Crystal record: Ti2Ta2Ni2C (I-4m2)

The starting structure is Materials Project mp-1218255.

Method
VASP relaxed the atoms and the lattice in PBE, with PBE PAW potentials (C, Ti_pv, Ni_pv, Ta_pv), a 520 eV cutoff, Gaussian smearing of 0.1 eV and 5×5×5 k-points along the computed cell's own vectors. The spins are collinear and spin–orbit coupling is left out, so no moment has an orbital part. An atom's moment is the part within a sphere round it, so the atoms' moments needn't add up to the cell's.

Computing times, on virtual CPUs of a shared Intel Xeon server
Method | k-points | Work | Runs | Total CPU time
PBE (VASP) | 5×5×5 | 1 cell of 28 atoms, relaxed | 5 | 12 h
A total includes any relaxation, mostly from another method's geometry, and further runs for band edges, spin states, other properties or references, whose cells and meshes can differ.

The PBE formation energy is against the pure elements, each relaxed by the same method, and has no fitted corrections. In a test on known compounds, such values lay typically 0.05 eV per atom from measured enthalpies, and over 0.18 in one case of ten. It doesn't show whether the crystal is stable against other compounds.

Structure
The crystal is tetragonal, I-4m2 (No. 119), with a = 8.172 Å, c = 11.490 Å. These and the sites are of the conventional cell, and the computed one has 28 atoms.

Element | Site | Position | Spin moment in PBE (μB)
C | 8i | 0, 0.2491, 0.3779 | 0.00
Ti | 8i | 0.2512, 0, 0.1266 | 0.00
Ti | 8g | 0.3158, 0.3158, 0 | 0.00
Ni | 8i | 0, 0.1601, 0.0800 | 0.00
Ni | 8i | 0.3265, 0, 0.3384 | 0.00
Ta | 4e | 0, 0, 0.3156 | 0.00
Ta | 8h | 0.1827, 0.3173, 1/4 | 0.00
Ta | 4f | 0, 1/2, 0.0655 | 0.00

Results
Property | Method and value
Net spin moment of the 28-atom cell | PBE gives 0.00 μB
Formation energy | PBE gives −0.483 eV/atom
Volume | PBE gives 13.70 Å³ per atom

In PBE the state given has no atom with a moment of 0.1 μB or more, and no gap or one of under 0.1 eV. Its spins started with sizes of 1.5 μB on Ni. The crystal was first relaxed from a start with parallel spins, and two other patterns of signs were then tried at that geometry. Both ended with much the same moments as the first. An order that wasn't tried may lie lower. The relaxation kept the symmetry of the atoms and their starting spins. Any distortions of under 0.02 Å were then averaged out.